Relaxed structures: ZnHgSTe

The amount of As in ZnHgSTe was varied, by putting it in place of one Te atom in cells of 28 and 16 atoms. In each cell the atoms and the lattice relaxed.

As substituting for Te in ZnHgSTe (R3m), 14.3% As, relaxed in PBE (GPAW):
{"group": "R3", "cell": {"a": 11.28, "c": 20.963}, "sites": [["As", "3a", 0, 0, 0.4379], ["Hg", "3a", 0, 0, 0.5604], ["Hg", "9b", 0.0457, 0.2386, 0.2445], ["Hg", "9b", 0.1435, 0.7182, 0.5785], ["S", "3a", 0, 0, 0.9533], ["S", "9b", 0.0459, 0.2335, 0.6197], ["S", "9b", 0.1423, 0.7135, 0.9538], ["Te", "9b", 0.0505, 0.2409, 0.1093], ["Te", "9b", 0.1417, 0.716, 0.4432], ["Zn", "3a", 0, 0, 0.0641], ["Zn", "9b", 0.0486, 0.238, 0.7304], ["Zn", "9b", 0.1549, 0.7105, 0.0653]]}

As substituting for Te in ZnHgSTe (R3m), 25% As, relaxed in PBE (GPAW):
{"group": "R3m", "cell": {"a": 8.453, "c": 21.026}, "sites": [["As", "3a", 0, 0, 0.867], ["Hg", "3a", 0, 0, 0.9893], ["Hg", "9b", 0.1698, 0.3396, 0.341], ["S", "3a", 0, 0, 0.3823], ["S", "9b", 0.1702, 0.3403, 0.7162], ["Te", "9b", 0.0022, 0.5011, 0.8726], ["Zn", "3a", 0, 0, 0.4925], ["Zn", "9b", 0.017, 0.5085, 0.4932]]}
